Relaxed structures: Rb2AgCrCl6

In Rb2AgCrCl6, one Cl atom in 18 was replaced by S, Se or Br. All runs used one cell of 30 atoms, in which the atoms and the lattice relaxed.

Rb2AgCrCl6 (R-3), spin-polarized, relaxed in r2SCAN:
{"group": "R-3", "cell": {"a": 7.146, "c": 17.443}, "sites": [["Ag", "3a", 0, 0, 0], ["Cl", "18f", 0.0213, 0.495, 0.2449], ["Cr", "3b", 0, 0, 0.5], ["Rb", "6c", 0, 0, 0.2499]]}

Rb2AgCrCl6 (R-3), spin-polarized, relaxed in PBEsol:
{"group": "R-3", "cell": {"a": 7.048, "c": 17.168}, "sites": [["Ag", "3a", 0, 0, 0], ["Cl", "18f", 0.0205, 0.5298, 0.2453], ["Cr", "3b", 0, 0, 0.5], ["Rb", "6c", 0, 0, 0.2499]]}

Rb2AgCrCl6 (R-3), spin-polarized, relaxed in HSE06:
{"group": "R-3", "cell": {"a": 7.212, "c": 17.589}, "sites": [["Ag", "3a", 0, 0, 0], ["Cl", "18f", 0.025, 0.4937, 0.2441], ["Cr", "3b", 0, 0, 0.5], ["Rb", "6c", 0, 0, 0.25]]}

S substituting for Cl in Rb2AgCrCl6 (R-3), 1 in 18, spin-polarized, relaxed in r2SCAN (doubtful):
30
Lattice="-7.1001 0.0692 -0.1111 3.6103 -6.2243 0.0147 0.2641 0.1161 17.5726" pbc="T T T"
Ag -3.417 -6.113 -0.093
Rb 0.084 -4.102 1.437
Cl -3.392 -3.88 1.404
Cl -5.146 -1.02 1.462
Cl -1.809 -0.946 1.608
Cr -3.506 -2.012 2.858
Cl 1.889 -3.154 4.211
Cl -1.86 -3.006 4.245
Cl -3.616 -0.133 4.3
Rb 0.014 0.02 4.387
Ag 0.017 -4.135 5.875
Rb -3.573 -2.085 7.082
Cl 0.189 -1.832 7.27
Cl 2.01 -5.2 7.388
Cl -1.77 -5.064 7.564
Cr -0.063 -0.062 8.86
S -1.809 -1.152 9.757
Cl -5.542 -0.993 10.141
Cl -3.662 -4.384 10.247
Rb 0.091 -4.141 10.194
Ag -3.202 -1.883 11.606
Rb -3.145 -6.008 13.184
Cl 0.536 -5.797 13.162
Cl -1.19 -2.956 13.195
Cl -4.917 -2.781 13.336
Cr 0.419 -3.946 14.617
Cl -1.292 -5.004 15.854
Cl 2.033 -4.949 16.041
Cl 0.283 -2.08 16.082
Rb -3.171 -1.849 16.081

S substituting for Cl in Rb2AgCrCl6 (R-3), 1 in 18, spin-polarized, relaxed in PBEsol:
30
Lattice="-6.9954 0.0772 -0.1539 3.5648 -6.1193 0.0372 0.3695 0.113 17.3513" pbc="T T T"
Rb 0.101 -4.027 1.436
Cl -3.299 -3.805 1.353
Cl -5.084 -1.005 1.428
Cl -1.786 -0.875 1.577
Cr -3.445 -1.968 2.809
Cl 1.873 -3.142 4.181
Cl -1.799 -2.932 4.17
Cl -3.584 -0.115 4.238
Rb 3.589 -6.085 4.356
Ag 0.029 -4.074 5.841
Rb -3.489 -2.033 6.944
Cl 0.241 -1.778 7.129
Cl 2.039 -5.1 7.297
Cl -1.742 -4.945 7.466
Cr -0.114 -0.13 8.79
S -1.77 -1.206 9.583
Cl -5.423 -0.978 9.926
Rb 0.122 -4.092 10.01
Cl -3.604 -4.362 10.115
Ag -3.031 -1.839 11.481
Rb -2.959 -5.89 13.007
Cl 0.71 -5.659 12.953
Cl -1.043 -2.892 13.029
Cl -4.699 -2.636 13.173
Cr 0.553 -3.867 14.43
Cl -1.122 -4.968 15.625
Cl 2.161 -4.856 15.837
Cl 0.372 -2.052 15.92
Rb -2.99 -1.806 15.893
Ag -2.973 -5.88 17.235

Se substituting for Cl in Rb2AgCrCl6 (R-3), 1 in 18, spin-polarized, relaxed in r2SCAN (doubtful):
30
Lattice="-7.1709 0.0708 -0.0902 3.6482 -6.2275 0.0346 0.2202 0.0292 17.5759" pbc="T T T"
Ag -3.493 -6.106 -0.035
Cl -3.412 -3.85 1.412
Rb 0.049 -4.08 1.459
Cl -5.268 -1.05 1.508
Cl -1.926 -0.863 1.589
Cr -3.564 -1.991 2.873
Cl -5.215 -3.129 4.14
Cl -1.864 -2.931 4.222
Cl -3.716 -0.114 4.321
Rb 3.646 -6.151 4.355
Ag 0.029 -4.118 5.885
Rb -3.629 -2.051 7.09
Cl 0.231 -1.732 7.097
Cl 1.928 -5.285 7.521
Cl -1.87 -4.886 7.53
Cr 0.013 -0.059 8.776
Cl -5.385 -1.006 9.929
Se -1.479 -1.528 9.993
Rb 0.206 -4.452 10.287
Cl -3.664 -4.521 10.351
Ag -3.425 -1.947 11.602
Rb -3.234 -6.095 13.299
Cl 0.478 -5.951 13.279
Cl -1.349 -3.135 13.277
Cl -5.158 -2.859 13.313
Cr 0.323 -4.042 14.666
Cl -1.324 -5.126 15.972
Cl 2.015 -4.956 16.069
Cl 0.172 -2.144 16.094
Rb -3.286 -1.927 16.085

Se substituting for Cl in Rb2AgCrCl6 (R-3), 1 in 18, spin-polarized, relaxed in PBEsol:
30
Lattice="-7.0728 0.1103 -0.1166 3.6333 -6.1593 0.0406 0.2861 0.0494 17.2599" pbc="T T T"
Ag -3.409 -5.99 -0.056
Cl -3.31 -3.761 1.348
Rb 0.069 -4.02 1.433
Cl -5.2 -1.018 1.465
Cl -1.899 -0.779 1.566
Cr -3.505 -1.939 2.816
Cl -1.809 -2.859 4.142
Cl 1.948 -3.219 4.166
Rb 3.647 -6.08 4.288
Cl -3.689 -0.099 4.264
Ag 0.047 -4.062 5.796
Rb -3.513 -2.018 6.963
Cl 0.308 -1.724 6.965
Cl 1.982 -5.25 7.365
Cl -1.804 -4.813 7.396
Cr -0.026 -0.118 8.665
Cl -5.238 -0.93 9.709
Se -1.419 -1.556 9.785
Cl -3.575 -4.443 10.129
Rb 0.277 -4.377 10.059
Ag -3.343 -1.813 11.364
Rb -3.103 -5.972 13.02
Cl 0.621 -5.816 13.004
Cl -1.222 -3.062 12.991
Cl -4.966 -2.699 13.083
Cr 0.414 -3.944 14.387
Cl -1.217 -5.056 15.643
Cl 2.077 -4.844 15.796
Cl 0.206 -2.082 15.819
Rb -3.159 -1.832 15.795

Br substituting for Cl in Rb2AgCrCl6 (R-3), 1 in 18, spin-polarized, relaxed in r2SCAN:
30
Lattice="-7.1805 -0.0285 0.0288 3.5656 -6.1855 -0.0012 -0.0698 -0.037 17.4961" pbc="T T T"
Ag -0.015 -0.005 0.011
Rb -0.017 -4.126 1.475
Cl -5.329 -1.239 1.54
Cl -1.978 -1.039 1.548
Cl -3.484 -4.036 1.598
Cr -3.603 -2.08 2.926
Cl -5.23 -3.121 4.297
Cl -1.878 -2.922 4.314
Cl -3.721 -0.123 4.255
Rb -3.611 -6.217 4.383
Ag -0.01 -4.124 5.821
Cl 1.876 -5.34 7.289
Rb -3.615 -2.088 7.258
Cl -1.948 -5.157 7.385
Cl 0.15 -1.944 7.38
Cr -3.594 -6.197 8.731
Cl -3.757 -4.254 10.064
Rb -0.045 -4.181 10.201
Br -1.726 -1.089 10.153
Cl -5.483 -0.861 10.16
Ag -3.735 -2.156 11.747
Cl 1.486 -3.162 13.187
Rb -0.068 -0.036 13.173
Cl -0.01 -6.158 13.318
Cl -1.857 -3.363 13.252
Cr -0.111 -4.186 14.618
Cl -0.199 -2.209 15.923
Cl -1.704 -5.207 16.036
Cl 1.647 -5.001 15.983
Rb -3.671 -2.126 16.079

Br substituting for Cl in Rb2AgCrCl6 (R-3), 1 in 18, spin-polarized, relaxed in PBEsol:
30
Lattice="-7.0855 -0.0232 0.0246 3.5227 -6.1074 -0.0001 -0.0601 -0.0343 17.2068" pbc="T T T"
Ag -0.016 -0.002 0.011
Rb -0.016 -4.072 1.45
Cl -3.398 -3.968 1.539
Cl -5.284 -1.237 1.518
Cl -1.97 -0.969 1.523
Cr -3.555 -2.049 2.876
Cl -5.142 -3.132 4.221
Cl -1.827 -2.864 4.234
Cl -3.71 -0.131 4.214
Rb -3.561 -6.133 4.308
Ag -0.006 -4.07 5.722
Rb -3.565 -2.056 7.137
Cl 1.825 -5.28 7.19
Cl 0.178 -1.899 7.216
Cl -1.938 -5.029 7.259
Cr -3.538 -6.114 8.583
Cl -3.724 -4.219 9.939
Rb -0.016 -4.153 10.033
Br -1.67 -1.14 9.985
Cl -5.371 -0.843 9.964
Ag -3.678 -2.12 11.555
Cl -1.845 -3.326 13.04
Cl 1.459 -3.052 12.979
Rb -0.06 -0.029 12.953
Cl 0.047 -6.052 13.058
Cr -0.099 -4.125 14.377
Cl 1.66 -4.916 15.714
Cl -0.229 -2.19 15.697
Cl -1.653 -5.194 15.763
Rb -3.613 -2.091 15.809

Br substituting for Cl in Rb2AgCrCl6 (R-3), 1 in 18, spin-polarized, relaxed in HSE06:
30
Lattice="-7.2549 -0.0382 0.0309 3.5944 -6.2449 -0.0041 -0.0753 -0.0321 17.6229" pbc="T T T"
Ag -0.014 0 0.006
Rb -0.019 -4.165 1.487
Cl -5.393 -1.338 1.548
Cl -3.457 -4.068 1.648
Cl -2.051 -1.026 1.564
Cr -3.645 -2.101 2.948
Cl -3.831 -0.134 4.249
Cl -5.239 -3.178 4.325
Rb -3.657 -6.284 4.412
Cl -1.898 -2.867 4.351
Ag -0.019 -4.163 5.864
Cl 1.889 -5.476 7.32
Rb -3.653 -2.113 7.313
Cl -2.021 -5.198 7.451
Cl 0.216 -1.957 7.477
Cr -3.647 -6.265 8.793
Cl -3.883 -4.309 10.089
Br -1.722 -1.124 10.213
Rb -0.058 -4.235 10.273
Cl -5.558 -0.795 10.253
Ag -3.775 -2.182 11.835
Cl 1.431 -3.177 13.256
Rb -0.083 -0.042 13.26
Cl -1.9 -3.488 13.36
Cl 0.037 -6.217 13.465
Cr -0.116 -4.224 14.722
Cl -0.255 -2.225 15.986
Cl 1.681 -4.952 16.085
Cl -1.657 -5.266 16.175
Rb -3.703 -2.142 16.206
